Relaxed structures: Ti17MoSi6C6

A second Mo atom was put on Ti sites at different distances from the first, in Mo-doped Ti3SiC. All runs used one cell of 30 atoms, in which the atoms and the lattice relaxed.

Ti17MoSi6C6 (Amm2), relaxed in r2SCAN:
{"group": "Amm2", "cell": {"a": 8.184, "b": 9.499, "c": 10.377}, "sites": [["C", "4c", 0.2494, 0, 0.3345], ["C", "8f", 0.2502, 0.1668, 0.8323], ["Mo", "2a", 0, 0, 0.392], ["Si", "2a", 0, 0, 0.0807], ["Si", "2b", 0.5, 0, 0.5819], ["Si", "4d", 0, 0.1686, 0.5803], ["Si", "4e", 0.5, 0.1655, 0.085], ["Ti", "2b", 0.5, 0, 0.2865], ["Ti", "4c", 0.2024, 0, 0.7006], ["Ti", "4c", 0.2957, 0, 0.9643], ["Ti", "4d", 0, 0.1628, 0.8818], ["Ti", "4e", 0.5, 0.1638, 0.7825], ["Ti", "8f", 0.2006, 0.1663, 0.2034], ["Ti", "8f", 0.2956, 0.1687, 0.4645]]}

Ti17MoSi6C6 (Amm2), relaxed in PBEsol:
{"group": "Amm2", "cell": {"a": 8.156, "b": 9.412, "c": 10.288}, "sites": [["C", "4c", 0.2496, 0, 0.3346], ["C", "8f", 0.2502, 0.1665, 0.8323], ["Mo", "2a", 0, 0, 0.3901], ["Si", "2a", 0, 0, 0.0817], ["Si", "2b", 0.5, 0, 0.5814], ["Si", "4d", 0, 0.1686, 0.5811], ["Si", "4e", 0.5, 0.1655, 0.0845], ["Ti", "2b", 0.5, 0, 0.2873], ["Ti", "4c", 0.2033, 0, 0.7003], ["Ti", "4c", 0.295, 0, 0.9644], ["Ti", "4d", 0, 0.1634, 0.8808], ["Ti", "4e", 0.5, 0.1641, 0.7835], ["Ti", "8f", 0.2016, 0.1663, 0.2033], ["Ti", "8f", 0.2952, 0.1686, 0.4647]]}

Ti8MoSi3C3 (P1), close pair, relaxed in r2SCAN:
30
Lattice="4.7448 5.179 0.0028 -4.7423 5.1767 0.0036 -0.0007 0.0052 8.1678" pbc="T T T"
C 1.579 5.196 0.016
Ti -3.172 3.79 0.395
Mo 0.012 3.796 0.433
Ti 3.156 3.829 0.411
Ti 0.023 0.526 2.04
Si 1.602 2.549 2.041
Si -1.575 2.572 2.049
Ti -1.599 5.66 2.043
Mo 1.578 5.801 2.047
Si -0.028 7.739 2.046
Ti 0.017 3.843 3.643
Ti -3.172 3.805 3.688
Ti 3.162 3.845 3.675
C -1.582 5.164 4.084
C 1.585 5.195 4.085
C 0.002 10.354 4.09
Ti -3.159 6.534 4.472
Ti -0.023 6.536 4.471
Ti 3.182 6.549 4.476
Si 0.023 2.63 6.146
Ti -1.593 4.635 6.128
Ti 1.583 4.699 6.129
Si -1.591 7.793 6.124
Si 1.572 7.76 6.125
Ti 0.019 9.833 6.131
Ti -3.156 6.534 7.797
Ti -0.02 6.538 7.792
Ti 3.183 6.554 7.789
C -1.578 5.168 8.164
C 0.001 10.346 8.173

Ti8MoSi3C3 (P1), close pair, relaxed in PBEsol:
30
Lattice="4.7087 5.1325 0.0043 -4.7067 5.1307 0.0053 -0.0008 0.0077 8.1357" pbc="T T T"
C 1.568 5.148 0.014
C 0.003 10.248 0.009
Ti -3.146 3.756 0.383
Mo 0.01 3.77 0.422
Ti 3.132 3.79 0.399
Ti 0.018 0.513 2.032
Si 1.589 2.537 2.035
Si -1.566 2.558 2.041
Ti -1.582 5.611 2.039
Mo 1.565 5.728 2.041
Si -0.023 7.682 2.041
Ti 0.015 3.807 3.638
Ti -3.147 3.772 3.683
Ti 3.138 3.809 3.669
C -1.573 5.12 4.071
C 1.573 5.15 4.073
C 0.004 10.264 4.077
Ti -0.02 6.481 4.448
Ti -3.137 6.482 4.45
Ti 3.156 6.493 4.456
Si 0.02 2.598 6.124
Ti -1.579 4.604 6.105
Ti 1.571 4.658 6.106
Si -1.577 7.715 6.103
Si 1.559 7.687 6.103
Ti 0.015 9.755 6.11
Ti -3.133 6.48 7.776
Ti -0.018 6.486 7.769
Ti 3.156 6.496 7.767
C -1.569 5.125 8.136

Ti8MoSi3C3 (Cm), middle pair, relaxed in r2SCAN:
{"group": "Cm", "cell": {"a": 10.342, "b": 9.498, "c": 8.166, "beta": 90.12}, "sites": [["C", "2a", 0.3349, 0, 0.499], ["C", "2a", 0.3362, 0, 0.0016], ["C", "4b", 0.3317, 0.3331, 0.0002], ["C", "4b", 0.3318, 0.3339, 0.5009], ["Mo", "2a", 0.1969, 0.5, 0.4474], ["Mo", "2a", 0.3957, 0, 0.2512], ["Si", "2a", 0.0785, 0, 0.2496], ["Si", "2a", 0.0834, 0.5, 0.7478], ["Si", "4b", 0.0812, 0.3291, 0.2497], ["Si", "4b", 0.0858, 0.1637, 0.7507], ["Ti", "2a", 0.2002, 0.5, 0.0513], ["Ti", "2a", 0.2881, 0, 0.7501], ["Ti", "2a", 0.4633, 0.5, 0.9533], ["Ti", "2a", 0.464, 0.5, 0.5463], ["Ti", "4b", 0.2027, 0.1648, 0.4496], ["Ti", "4b", 0.2044, 0.1646, 0.0511], ["Ti", "4b", 0.281, 0.3359, 0.75], ["Ti", "4b", 0.3803, 0.3362, 0.25], ["Ti", "4b", 0.4652, 0.1694, 0.5471], ["Ti", "4b", 0.4654, 0.169, 0.9519]]}

Ti8MoSi3C3 (Cm), middle pair, relaxed in PBEsol:
{"group": "Cm", "cell": {"a": 10.253, "b": 9.426, "c": 8.132, "beta": 90.17}, "sites": [["C", "2a", 0.3346, 0, 0.4992], ["C", "2a", 0.3361, 0, 0.0012], ["C", "4b", 0.3318, 0.3342, 0.5006], ["C", "4b", 0.3319, 0.3334, 0.0001], ["Mo", "2a", 0.1978, 0.5, 0.4488], ["Mo", "2a", 0.3934, 0, 0.2512], ["Si", "2a", 0.08, 0, 0.2497], ["Si", "2a", 0.0828, 0.5, 0.7476], ["Si", "4b", 0.0818, 0.3293, 0.2496], ["Si", "4b", 0.0848, 0.164, 0.7508], ["Ti", "2a", 0.2004, 0.5, 0.0508], ["Ti", "2a", 0.2879, 0, 0.7501], ["Ti", "2a", 0.4637, 0.5, 0.9545], ["Ti", "2a", 0.4644, 0.5, 0.5453], ["Ti", "4b", 0.2024, 0.1652, 0.451], ["Ti", "4b", 0.2042, 0.165, 0.0502], ["Ti", "4b", 0.2817, 0.3355, 0.7501], ["Ti", "4b", 0.3803, 0.3357, 0.2498], ["Ti", "4b", 0.465, 0.1693, 0.5462], ["Ti", "4b", 0.4655, 0.1687, 0.9525]]}

Ti8MoSi3C3 (Cmcm), far pair, relaxed in r2SCAN:
{"group": "Cmcm", "cell": {"a": 9.516, "b": 10.347, "c": 8.152}, "sites": [["C", "4b", 0, 0.5, 0], ["C", "8e", 0.1665, 0, 0], ["Mo", "4c", 0, 0.4451, 0.75], ["Si", "4c", 0, 0.2483, 0.25], ["Si", "8g", 0.1669, 0.254, 0.75], ["Ti", "8f", 0, 0.1327, 0.5478], ["Ti", "8g", 0.1623, 0.0502, 0.25], ["Ti", "16h", 0.168, 0.3694, 0.0497]]}

Ti8MoSi3C3 (Cmcm), far pair, relaxed in PBEsol:
{"group": "Cmcm", "cell": {"a": 9.433, "b": 10.253, "c": 8.126}, "sites": [["C", "4b", 0, 0.5, 0], ["C", "8e", 0.1662, 0, 0], ["Mo", "4c", 0, 0.4467, 0.75], ["Si", "4c", 0, 0.2493, 0.25], ["Si", "8g", 0.1669, 0.2531, 0.75], ["Ti", "8f", 0, 0.133, 0.5467], ["Ti", "8g", 0.1628, 0.0494, 0.25], ["Ti", "16h", 0.1679, 0.3693, 0.0487]]}
